Computed properties of ZrNbFe2Co2 (Imm2)

ZrNbFe2Co2 was modelled from ZrNbCo4 (F-43m) by replacing 50% of the Co by Fe in an ordered pattern.

Structure relaxed by PBEsol in the program VASP. Also run on that structure: r2SCAN (GPAW) and mBEEF (VASP). Relaxed separately: the machine-learned potential PET-OMat-S.

Computing times, on virtual CPUs of a shared Intel Xeon server
Method | k-points | One run
PBEsol (VASP) | 9×9×9 | not given
r2SCAN (GPAW) | 9×9×9 | 7.8 min on 8 CPUs
mBEEF (VASP) | 9×9×9 | not given
PET-OMat-S | n/a | under 1 s on 1 CPU
PBEsol+DMFT (w2dynamics) | 10×10×10 | not given
One run is the wall time to compute the 6-atom cell from scratch, at fixed geometry with those k-points, plus any analysis of its bands, orbitals and charges, which differs between methods. DMFT's k-points and times are for primitive cells, which can have fewer atoms, and one run covers its bands and all the iterations of its loop.

mBEEF is a meta-GGA that was fitted to molecules, solids and adsorption together. The density of states is a broadened average over interpolated bands, and can be 20% or more from the value at the Fermi level itself. Bulk ZrNbFe2Co2 was computed with parallel spins. At its relaxed geometry under PBEsol, one antiparallel start ends about 30 meV per magnetic atom higher, and no other order was tried.

data_ZrNbFe2Co2
_symmetry_space_group_name_H-M 'Imm2'
_symmetry_Int_Tables_number 44
_cell_length_a 4.724
_cell_length_b 4.841
_cell_length_c 6.757
_cell_angle_alpha 90
_cell_angle_beta 90
_cell_angle_gamma 90
loop_
_atom_site_label
_atom_site_fract_x
_atom_site_fract_y
_atom_site_fract_z
Co1 0 0.2506 0.6269
Fe1 0.2496 0 0.3762
Zr1 0 0 0
Nb1 0 0.5 0.2437

Property | Method and value
Formation energy (eV/atom) | PBEsol gives −0.247, PET-OMat-S gives −0.214
Spin moment per atom (μB) | PBEsol gives 0.48, r2SCAN gives 0.79, mBEEF gives 0.66
Volume per atom (Å³) | PBEsol gives 12.88, PET-OMat-S gives 13.54
Bulk modulus (GPa) | PET-OMat-S gives 150
Density of states within 0.4 eV of E_F (states/eV per atom) | PBEsol gives 1.25, r2SCAN gives 1.02, mBEEF gives 0.86

It has no band gap in PBEsol, and the states at the Fermi level are mainly Fe d and Co d. In Quantum ESPRESSO, PBEsol gives a spin moment per atom of 0.53 μB. Dynamical mean-field theory (PBEsol+DMFT in w2dynamics; U = 7.3 eV and J = 0.88 eV on Co d; U = 6.6 eV and J = 0.82 eV on Fe d; U = 3 eV and J = 0.48 eV on Nb d) describes the paramagnet at 600 K. Such results depend on U and J. The paramagnet is a Fermi liquid. It has a mass enhancement of 1.7 and no large unscreened d moment.

At 0 K, PET-OMat-S finds no imaginary vibration in a supercell of 48 atoms.